Relaxed structures: RuFe5Pt2

Shear strain was applied to RuFe5Pt2 between [100] and [010]. The strain is the decrease of the right angle between them, in hundredths of a radian. Only the atoms relaxed in the strained cells.

RuFe5Pt2 (Cmmm), +0.75% shear strain between [100] and [010], spin-polarized, relaxed in PBE (GPAW):
{"group": "P2/m", "cell": {"a": 5.276, "b": 3.761, "c": 5.316, "beta": 90.98}, "sites": [["Fe", "1c", 0, 0, 0.5], ["Fe", "1d", 0.5, 0, 0], ["Fe", "1g", 0.5, 0, 0.5], ["Fe", "2n", 0.2457, 0.5, 0.2453], ["Pt", "2n", 0.2558, 0.5, 0.7439], ["Ru", "1a", 0, 0, 0]]}

RuFe5Pt2 (Cmmm), +1.5% shear strain between [100] and [010], spin-polarized, relaxed in PBE (GPAW):
{"group": "P2/m", "cell": {"a": 5.256, "b": 3.761, "c": 5.336, "beta": 90.98}, "sites": [["Fe", "1c", 0, 0, 0.5], ["Fe", "1d", 0.5, 0, 0], ["Fe", "1g", 0.5, 0, 0.5], ["Fe", "2n", 0.2459, 0.5, 0.245], ["Pt", "2n", 0.2556, 0.5, 0.7437], ["Ru", "1a", 0, 0, 0]]}

RuFe5Pt2 (Cmmm), +2.25% shear strain between [100] and [010], spin-polarized, relaxed in PBE (GPAW):
{"group": "P2/m", "cell": {"a": 5.236, "b": 3.761, "c": 5.356, "beta": 90.98}, "sites": [["Fe", "1c", 0, 0, 0.5], ["Fe", "1d", 0.5, 0, 0], ["Fe", "1g", 0.5, 0, 0.5], ["Fe", "2n", 0.2461, 0.5, 0.2448], ["Pt", "2n", 0.2555, 0.5, 0.7435], ["Ru", "1a", 0, 0, 0]]}
